Relaxed structures: Sr3HfTiO7

Biaxial strain was applied to Sr3HfTiO7 in the (001) plane. Positive strain is tensile. The atoms and the rest of the lattice relaxed, so that the only stress is the imposed one.

Sr3HfTiO7 (I4mm), -2.4% biaxial strain in the (001) plane, relaxed in r2SCAN (VASP):
{"group": "I4mm", "cell": {"a": 3.922, "c": 20.884}, "sites": [["Hf", "2a", 0, 0, 0.9024], ["O", "2a", 0, 0, 0.004], ["O", "2a", 0, 0, 0.1924], ["O", "2a", 0, 0, 0.8015], ["O", "4b", 0, 0.5, 0.0972], ["O", "4b", 0, 0.5, 0.4038], ["Sr", "2a", 0, 0, 0.3109], ["Sr", "2a", 0, 0, 0.5047], ["Sr", "2a", 0, 0, 0.6835], ["Ti", "2a", 0, 0, 0.0987]]}

Sr3HfTiO7 (I4mm), -2.4% biaxial strain in the (001) plane, relaxed in PBEsol (Quantum ESPRESSO):
{"group": "I4mm", "cell": {"a": 3.914, "c": 20.717}, "sites": [["Hf", "2a", 0, 0, 0.9018], ["O", "2a", 0, 0, 0.0044], ["O", "2a", 0, 0, 0.193], ["O", "2a", 0, 0, 0.8004], ["O", "4b", 0, 0.5, 0.0975], ["O", "4b", 0, 0.5, 0.404], ["Sr", "2a", 0, 0, 0.3105], ["Sr", "2a", 0, 0, 0.5051], ["Sr", "2a", 0, 0, 0.683], ["Ti", "2a", 0, 0, 0.0989]]}

Sr3HfTiO7 (I4mm), -1.2% biaxial strain in the (001) plane, relaxed in r2SCAN (VASP):
{"group": "I4mm", "cell": {"a": 3.97, "c": 20.726}, "sites": [["Hf", "2a", 0, 0, 0.9023], ["O", "2a", 0, 0, 0.004], ["O", "2a", 0, 0, 0.1925], ["O", "2a", 0, 0, 0.8013], ["O", "4b", 0, 0.5, 0.0972], ["O", "4b", 0, 0.5, 0.4036], ["Sr", "2a", 0, 0, 0.3115], ["Sr", "2a", 0, 0, 0.5048], ["Sr", "2a", 0, 0, 0.683], ["Ti", "2a", 0, 0, 0.0989]]}

Sr3HfTiO7 (I4mm), -1.2% biaxial strain in the (001) plane, relaxed in PBEsol (Quantum ESPRESSO):
{"group": "I4mm", "cell": {"a": 3.963, "c": 20.571}, "sites": [["Hf", "2a", 0, 0, 0.9019], ["O", "2a", 0, 0, 0.0044], ["O", "2a", 0, 0, 0.1931], ["O", "2a", 0, 0, 0.8002], ["O", "4b", 0, 0.5, 0.0975], ["O", "4b", 0, 0.5, 0.4033], ["Sr", "2a", 0, 0, 0.3113], ["Sr", "2a", 0, 0, 0.5055], ["Sr", "2a", 0, 0, 0.6826], ["Ti", "2a", 0, 0, 0.0993]]}

Sr3HfTiO7 (I4mm), +1.2% biaxial strain in the (001) plane, relaxed in r2SCAN (VASP):
{"group": "I4mm", "cell": {"a": 4.066, "c": 20.432}, "sites": [["Hf", "2a", 0, 0, 0.902], ["O", "2a", 0, 0, 0.0041], ["O", "2a", 0, 0, 0.1928], ["O", "2a", 0, 0, 0.8008], ["O", "4b", 0, 0.5, 0.0973], ["O", "4b", 0, 0.5, 0.4032], ["Sr", "2a", 0, 0, 0.3128], ["Sr", "2a", 0, 0, 0.5051], ["Sr", "2a", 0, 0, 0.6818], ["Ti", "2a", 0, 0, 0.0993]]}

Sr3HfTiO7 (I4mm), +1.2% biaxial strain in the (001) plane, relaxed in PBEsol (Quantum ESPRESSO):
{"group": "I4mm", "cell": {"a": 4.059, "c": 20.283}, "sites": [["Hf", "2a", 0, 0, 0.9016], ["O", "2a", 0, 0, 0.0045], ["O", "2a", 0, 0, 0.1934], ["O", "2a", 0, 0, 0.7996], ["O", "4b", 0, 0.5, 0.0977], ["O", "4b", 0, 0.5, 0.4028], ["Sr", "2a", 0, 0, 0.3127], ["Sr", "2a", 0, 0, 0.5058], ["Sr", "2a", 0, 0, 0.6815], ["Ti", "2a", 0, 0, 0.0998]]}

Sr3HfTiO7 (I4mm), +2.4% biaxial strain in the (001) plane, relaxed in r2SCAN (VASP):
{"group": "I4mm", "cell": {"a": 4.115, "c": 20.295}, "sites": [["Hf", "2a", 0, 0, 0.9019], ["O", "2a", 0, 0, 0.0041], ["O", "2a", 0, 0, 0.193], ["O", "2a", 0, 0, 0.8006], ["O", "4b", 0, 0.5, 0.0974], ["O", "4b", 0, 0.5, 0.4031], ["Sr", "2a", 0, 0, 0.3134], ["Sr", "2a", 0, 0, 0.5052], ["Sr", "2a", 0, 0, 0.6812], ["Ti", "2a", 0, 0, 0.0995]]}

Sr3HfTiO7 (I4mm), +2.4% biaxial strain in the (001) plane, relaxed in PBEsol (Quantum ESPRESSO):
{"group": "I4mm", "cell": {"a": 4.107, "c": 20.148}, "sites": [["Hf", "2a", 0, 0, 0.9014], ["O", "2a", 0, 0, 0.0045], ["O", "2a", 0, 0, 0.1937], ["O", "2a", 0, 0, 0.7993], ["O", "4b", 0, 0.5, 0.0978], ["O", "4b", 0, 0.5, 0.4026], ["Sr", "2a", 0, 0, 0.3134], ["Sr", "2a", 0, 0, 0.506], ["Sr", "2a", 0, 0, 0.6809], ["Ti", "2a", 0, 0, 0.1001]]}

Sr3HfTiO7 (I4mm), +2.4% biaxial strain in the (001) plane, other dimensions held, relaxed in r2SCAN (VASP):
{"group": "I4mm", "cell": {"a": 4.115, "c": 20.577}, "sites": [["Hf", "2a", 0, 0, 0.9022], ["O", "2a", 0, 0, 0.0041], ["O", "2a", 0, 0, 0.1921], ["O", "2a", 0, 0, 0.8014], ["O", "4b", 0, 0.5, 0.0973], ["O", "4b", 0, 0.5, 0.4031], ["Sr", "2a", 0, 0, 0.3132], ["Sr", "2a", 0, 0, 0.5055], ["Sr", "2a", 0, 0, 0.6815], ["Ti", "2a", 0, 0, 0.0992]]}

Sr3HfTiO7 (I4mm), +2.4% biaxial strain in the (001) plane, other dimensions held, relaxed in PBEsol (Quantum ESPRESSO):
{"group": "I4mm", "cell": {"a": 4.107, "c": 20.423}, "sites": [["Hf", "2a", 0, 0, 0.9017], ["O", "2a", 0, 0, 0.0045], ["O", "2a", 0, 0, 0.1927], ["O", "2a", 0, 0, 0.8001], ["O", "4b", 0, 0.5, 0.0977], ["O", "4b", 0, 0.5, 0.4026], ["Sr", "2a", 0, 0, 0.3131], ["Sr", "2a", 0, 0, 0.5063], ["Sr", "2a", 0, 0, 0.6813], ["Ti", "2a", 0, 0, 0.0998]]}
